Relaxed structures: Ni3Cd3S4

The amount of P in Ni3Cd3S4 was varied, by putting it in place of one S atom (next to 1 Ni) in cells of 20 and 10 atoms. In each cell the atoms and the lattice relaxed.

P substituting for S (next to 1 Ni) in Ni3Cd3S4 (Pm), 12.5% P, relaxed in PBEsol:
20
Lattice="0 0 -7.862 4.4292 5.3752 3.931 6.9401 -2.6459 3.931" pbc="T T T"
S 5.142 -0.107 -3.921
S 2.013 1.592 -3.931
Ni 4.94 -0.896 -1.965
Cd 3.617 1.653 -1.966
Ni 7.762 2.68 -1.966
P 5.693 3.058 -1.965
Cd 7.446 1.015 -0.059
Cd 5.39 4.696 -0.076
S 5.142 -0.107 -0.01
S 2.013 1.592 0
Ni 9.52 3.051 0.001
Ni 5.021 -0.862 1.966
Cd 3.622 1.537 1.965
S 9.72 2.265 1.965
Ni 7.664 2.633 1.965
S 5.629 3.157 1.965
Ni 9.52 3.051 3.93
Cd 7.446 1.015 3.99
Cd 5.39 4.696 4.007
S 9.863 2.323 5.896

P substituting for S (next to 1 Ni) in Ni3Cd3S4 (Pm), 25% P, relaxed in PBEsol:
10
Lattice="0 0 -3.8965 -4.5554 -5.4465 0 -6.9116 2.4855 0" pbc="T T T"
Ni -6.479 -3.763 -1.948
Cd -7.834 -1.22 -1.948
S -1.513 -0.512 -1.948
Ni -3.621 -0.099 -1.948
P -5.691 0.151 -1.948
S -6.356 -2.965 0
Cd -4.105 -1.724 0
S -9.467 -1.29 0
Ni -1.884 0.23 0
Cd -5.831 1.834 0
